Relaxed structures: Zr2Ti4NbN7

The amount of Mn in Zr2Ti4NbN7 was varied, by putting it in place of one Ti atom (site 1 of 2) in cells of 28 and 14 atoms. In each cell the atoms and the lattice relaxed.

Zr2Ti4NbN7 (Immm), relaxed in PBEsol:
{"group": "Immm", "cell": {"a": 3.054, "b": 4.358, "c": 21.5}, "sites": [["N", "2d", 0, 0.5, 0], ["N", "4j", 0, 0.5, 0.1364], ["N", "4j", 0, 0.5, 0.2903], ["N", "4j", 0, 0.5, 0.4278], ["Nb", "2a", 0, 0, 0], ["Ti", "4i", 0, 0, 0.1389], ["Ti", "4i", 0, 0, 0.4302], ["Zr", "4i", 0, 0, 0.2888]]}

Zr2Ti4NbN7 (Immm), relaxed in HSE06:
{"group": "Immm", "cell": {"a": 3.052, "b": 4.363, "c": 21.552}, "sites": [["N", "2d", 0, 0.5, 0], ["N", "4j", 0, 0.5, 0.1362], ["N", "4j", 0, 0.5, 0.2904], ["N", "4j", 0, 0.5, 0.4274], ["Nb", "2a", 0, 0, 0], ["Ti", "4i", 0, 0, 0.1385], ["Ti", "4i", 0, 0, 0.4298], ["Zr", "4i", 0, 0, 0.2892]]}

Mn substituting for Ti (site 1 of 2) in Zr2Ti4NbN7 (Immm), 12.5% Mn, spin-polarized, relaxed in r2SCAN:
28
Lattice="3.092 4.3856 0 3.0928 -4.3862 0 1.546 2.1928 -10.8466" pbc="T T T"
N 4.639 0.011 -10.841
Nb 4.638 2.193 -10.79
N 4.638 4.374 -10.841
Ti 3.092 0 -9.327
N 3.075 2.193 -9.271
N 6.202 2.192 -9.271
Ti 3.092 4.386 -9.319
N 4.645 0.006 -7.89
Ti 4.638 2.193 -7.854
N 4.631 4.379 -7.89
Ti 1.546 2.193 -7.85
Zr 3.092 0 -6.298
N 3.092 2.188 -6.281
N 6.185 2.197 -6.281
Zr 3.092 4.386 -6.271
N 1.591 0.002 -4.605
N 4.593 -0.002 -4.605
Zr 1.546 2.193 -4.564
Zr 4.638 2.193 -4.569
N 3.092 -2.157 -2.966
N 3.093 2.157 -2.966
Mn 3.092 4.386 -3.047
Ti 3.092 0 -2.947
N 1.577 0 -1.539
N 4.607 -0.001 -1.539
Ti 1.546 2.193 -1.524
Ti 4.638 2.193 -1.524
Nb 3.092 4.386 -0.027

Mn substituting for Ti (site 1 of 2) in Zr2Ti4NbN7 (Immm), 12.5% Mn, spin-polarized, relaxed in PBEsol:
28
Lattice="3.0642 4.3551 0 3.065 -4.3557 0 1.5321 2.1776 -10.7499" pbc="T T T"
N 4.598 0.006 -10.748
Nb 4.597 2.177 -10.704
N 4.595 4.349 -10.748
Ti 3.065 0 -9.252
N 3.05 2.178 -9.193
N 6.144 2.177 -9.193
Ti 3.064 4.355 -9.242
N 4.602 0.004 -7.82
Ti 1.532 2.178 -7.769
Ti 4.597 2.177 -7.766
N 4.591 4.351 -7.82
Zr 3.065 0 -6.232
N 3.063 2.173 -6.229
N 6.131 2.181 -6.229
Zr 3.064 4.355 -6.199
N 1.571 0.001 -4.543
N 4.558 -0.002 -4.543
Zr 1.532 2.178 -4.525
Zr 4.597 2.177 -4.529
Mn 3.064 4.355 -3.026
N 3.065 -2.144 -2.93
Ti 3.065 0 -2.939
N 3.065 2.143 -2.93
N 1.548 0 -1.545
N 4.582 -0.001 -1.545
Ti 1.532 2.178 -1.508
Ti 4.597 2.177 -1.509
Nb 3.064 4.355 -0.033

Mn substituting for Ti (site 1 of 2) in Zr2Ti4NbN7 (Immm), 12.5% Mn, spin-polarized, relaxed in HSE06:
28
Lattice="3.072 4.3638 0 3.0727 -4.3643 0 1.536 2.1819 -10.8002" pbc="T T T"
N 4.609 0.018 -10.793
N 4.608 4.346 -10.793
Nb 4.608 2.182 -10.73
Ti 3.072 0 -9.284
Ti 3.072 4.364 -9.28
N 3.048 2.183 -9.222
N 6.169 2.18 -9.222
N 4.617 0.011 -7.864
N 4.6 4.352 -7.864
Ti 1.536 2.182 -7.811
Ti 4.608 2.182 -7.839
Zr 3.072 0 -6.277
N 3.073 2.175 -6.262
N 6.144 2.188 -6.262
Zr 3.072 4.364 -6.249
N 1.59 0.004 -4.586
N 4.555 -0.004 -4.586
Zr 4.608 2.182 -4.555
Zr 1.536 2.182 -4.546
Mn 3.072 4.364 -3.037
N 3.072 -2.143 -2.948
Ti 3.072 0 -2.933
N 3.073 2.143 -2.948
N 1.578 0.001 -1.528
N 4.567 -0.001 -1.528
Ti 1.536 2.182 -1.518
Ti 4.608 2.182 -1.516
Nb 3.072 4.364 -0.022

Mn substituting for Ti (site 1 of 2) in Zr2Ti4NbN7 (Immm), 25% Mn, spin-polarized, relaxed in r2SCAN:
14
Lattice="-3.1003 0 0 0 4.3721 0 1.5501 -2.1861 -10.9101" pbc="T T T"
N -1.55 0 -10.906
Nb -1.55 2.186 -10.864
Ti 0 0 -9.393
N 0 2.186 -9.317
N -1.55 0 -7.942
Ti -1.55 2.186 -7.901
Zr 0 0 -6.338
N 0 2.186 -6.314
N -1.55 0 -4.712
Zr -1.55 2.186 -4.576
Mn 0 0 -3.031
N 0 2.186 -2.978
N -1.55 0 -1.478
Ti -1.55 2.186 -1.53

Mn substituting for Ti (site 1 of 2) in Zr2Ti4NbN7 (Immm), 25% Mn, spin-polarized, relaxed in PBEsol:
14
Lattice="-3.0577 0 0 0 4.3414 0 1.5288 -2.1707 -10.7392" pbc="T T T"
Nb -1.529 2.171 -10.733
Ti 0 0 -9.249
N 0 2.171 -9.186
N -1.529 0 -7.811
Ti -1.529 2.171 -7.758
Zr 0 0 -6.21
N 0 2.171 -6.21
N -1.529 0 -4.54
Zr -1.529 2.171 -4.497
Mn 0 0 -3.006
N 0 2.171 -2.916
N -1.529 0 -1.556
Ti -1.529 2.171 -1.498
N 0 2.171 -0.004

Mn substituting for Ti (site 1 of 2) in Zr2Ti4NbN7 (Immm), 25% Mn, spin-polarized, relaxed in HSE06:
14
Lattice="-3.0851 0 0 0 4.3602 0 1.5425 -2.1801 -10.8826" pbc="T T T"
Nb -1.543 2.18 -10.812
Ti 0 0 -9.377
N 0 2.18 -9.28
N -1.543 0 -7.927
Ti -1.543 2.18 -7.892
Zr 0 0 -6.331
N 0 2.18 -6.307
N -1.543 0 -4.732
Zr -1.543 2.18 -4.566
Mn 0 0 -3.027
N 0 2.18 -2.964
Ti -1.543 2.18 -1.526
N -1.543 0 -1.436
N 0 2.18 0
